Relaxed structures: Ba3Cr2O8

In Ba3Cr2O8, one Ba atom in 6 (10-fold site) was replaced by Ca, Sr or La. All runs used one cell of 26 atoms, in which the atoms and the lattice relaxed.

Ca substituting for Ba (10-fold site) in Ba3Cr2O8 (R-3m), 1 in 6, spin-polarized, relaxed in PBEsol:
26
Lattice="-2.8274 4.8833 0.0048 2.8189 4.8784 0.0019 -2.8173 1.6199 -13.9184" pbc="T T T"
Ba -0.009 6.483 -13.839
O -2.81 8.138 -13.689
Cr -2.815 4.868 -12.312
O -3.344 3.325 -11.781
O -1.219 5.178 -11.762
O -3.891 6.095 -11.782
Ca -2.815 8.123 -11.238
Ba 0 6.501 -9.713
O -1.481 4.014 -9.154
O -2.748 6.476 -9.197
O -1.429 9.027 -9.2
Cr -2.833 4.883 -8.601
O -0.06 6.523 -7.116
Ba -2.789 8.117 -7.018
O -2.887 4.908 -6.918
Cr -0.01 6.505 -5.441
O -1.442 2.419 -4.867
O -0.005 4.91 -4.857
O -1.382 7.299 -4.828
Ba -2.828 4.879 -4.304
Ba -0.005 3.25 -2.625
O 1.369 5.715 -2.059
O -0.008 8.086 -2.061
O -1.375 5.706 -2.049
Cr -0.004 6.504 -1.443
O 0.024 3.256 -0.077

Sr substituting for Ba (10-fold site) in Ba3Cr2O8 (R-3m), 1 in 6, spin-polarized, relaxed in PBEsol:
26
Lattice="-2.8311 4.9034 0.0004 2.8307 4.9032 0.0001 -2.8303 1.634 -14.0003" pbc="T T T"
Ba -0.016 6.542 -13.943
O -2.843 8.172 -13.783
Cr -2.845 4.906 -12.402
O -2.584 3.324 -11.831
O -4.345 5.471 -11.834
O -1.606 5.922 -11.832
Sr -2.846 8.175 -11.285
Ba -0.015 6.54 -9.7
O -1.441 4.141 -9.183
O -2.887 6.506 -9.195
O -1.381 8.975 -9.19
Cr -2.848 4.908 -8.602
O -0.026 6.556 -7.121
Ba -2.839 8.165 -7.023
O -2.857 4.921 -6.919
Cr -0.017 6.542 -5.443
O -1.465 2.436 -4.858
O -0.015 4.945 -4.863
O -1.397 7.337 -4.851
Ba -2.847 4.907 -4.312
Ba -0.016 3.273 -2.643
O -1.391 5.748 -2.074
O 1.358 5.746 -2.076
O -0.014 8.129 -2.073
Cr -0.015 6.541 -1.466
O -0.012 3.27 -0.081

La substituting for Ba (10-fold site) in Ba3Cr2O8 (R-3m), 1 in 6, spin-polarized, relaxed in PBEsol:
26
Lattice="-2.8387 4.9115 0.0018 2.8317 4.9075 -0.0004 -2.8311 1.6366 -13.9326" pbc="T T T"
Ba -0.013 6.527 -13.88
O -2.83 8.208 -13.684
Cr -2.833 4.913 -12.358
O -3.308 3.322 -11.793
O -1.224 5.29 -11.764
O -3.969 6.118 -11.782
La -2.836 8.186 -11.223
Ba -0.002 6.55 -9.654
O -1.475 4.032 -9.193
O -2.764 6.536 -9.199
O -1.451 9.079 -9.243
Cr -2.847 4.911 -8.612
O -0.089 6.499 -7.103
Ba -2.79 8.214 -7.017
O -2.921 4.875 -6.927
Cr -0.016 6.541 -5.429
O -1.455 2.437 -4.883
O -0.006 4.95 -4.832
O -1.388 7.346 -4.832
Ba -2.844 4.911 -4.31
Ba -0.009 3.271 -2.637
O -1.382 5.75 -2.056
O 1.368 5.757 -2.066
O -0.009 8.131 -2.076
Cr -0.008 6.548 -1.454
O 0.022 3.303 -0.108
